Relaxed structures: SnC

One point defect at a time was put into SnC: Sn vacancy (site 2 of 4); Sn vacancy (site 4 of 4); Cu interstitial. The perfect cell has 32 atoms. Its lattice was held, and the atoms relaxed.

A neutral Sn vacancy (site 2 of 4) in SnC (R3m), 32-atom cell, relaxed in PBEsol:
{"group": "R3m", "cell": {"a": 7.093, "c": 35.764}, "sites": [["C", "3a", 0, 0, 0.1821], ["C", "3a", 0, 0, 0.433], ["C", "3a", 0, 0, 0.6413], ["C", "3a", 0, 0, 0.6842], ["C", "9b", 0.0005, 0.5003, 0.4341], ["C", "9b", 0.0006, 0.5003, 0.1811], ["C", "9b", 0.0046, 0.5023, 0.6427], ["C", "9b", 0.0356, 0.5178, 0.6814], ["Sn", "3a", 0, 0, 0.1208], ["Sn", "3a", 0, 0, 0.8668], ["Sn", "3a", 0, 0, 0.946], ["Sn", "9b", 0.0033, 0.5016, 0.3741], ["Sn", "9b", 0.01, 0.505, 0.1193], ["Sn", "9b", 0.1677, 0.3354, 0.2021], ["Sn", "9b", 0.1683, 0.3365, 0.2831]]}

A neutral Sn vacancy (site 4 of 4) in SnC (R3m), 32-atom cell, relaxed in PBEsol:
{"group": "R3m", "cell": {"a": 7.093, "c": 35.764}, "sites": [["C", "3a", 0, 0, 0.1407], ["C", "3a", 0, 0, 0.1828], ["C", "3a", 0, 0, 0.6822], ["C", "3a", 0, 0, 0.9332], ["C", "9b", 0.0006, 0.5003, 0.9338], ["C", "9b", 0.0015, 0.5007, 0.1411], ["C", "9b", 0.0139, 0.507, 0.6816], ["C", "9b", 0.1668, 0.3336, 0.5154], ["Sn", "3a", 0, 0, 0.4397], ["Sn", "3a", 0, 0, 0.6214], ["Sn", "3a", 0, 0, 0.8738], ["Sn", "9b", 0, 0.5, 0.6223], ["Sn", "9b", 0.0004, 0.5002, 0.3692], ["Sn", "9b", 0.0006, 0.5003, 0.4485], ["Sn", "9b", 0.1667, 0.3334, 0.2069]]}

A neutral Cu interstitial in SnC (R3m), 32-atom cell, relaxed in PBEsol:
{"group": "R3m", "cell": {"a": 7.093, "c": 35.764}, "sites": [["C", "3a", 0, 0, 0.1287], ["C", "3a", 0, 0, 0.1717], ["C", "3a", 0, 0, 0.669], ["C", "3a", 0, 0, 0.9229], ["C", "9b", 0.0022, 0.5011, 0.1733], ["C", "9b", 0.0034, 0.5017, 0.1306], ["C", "9b", 0.1668, 0.3336, 0.2553], ["C", "9b", 0.1702, 0.3404, 0.0024], ["Cu", "3a", 0, 0, 0.7262], ["Sn", "3a", 0, 0, 0.359], ["Sn", "3a", 0, 0, 0.4393], ["Sn", "3a", 0, 0, 0.6088], ["Sn", "3a", 0, 0, 0.8622], ["Sn", "9b", 0.0005, 0.5002, 0.8617], ["Sn", "9b", 0.0049, 0.5025, 0.439], ["Sn", "9b", 0.168, 0.3359, 0.942], ["Sn", "9b", 0.1747, 0.3495, 0.6896]]}
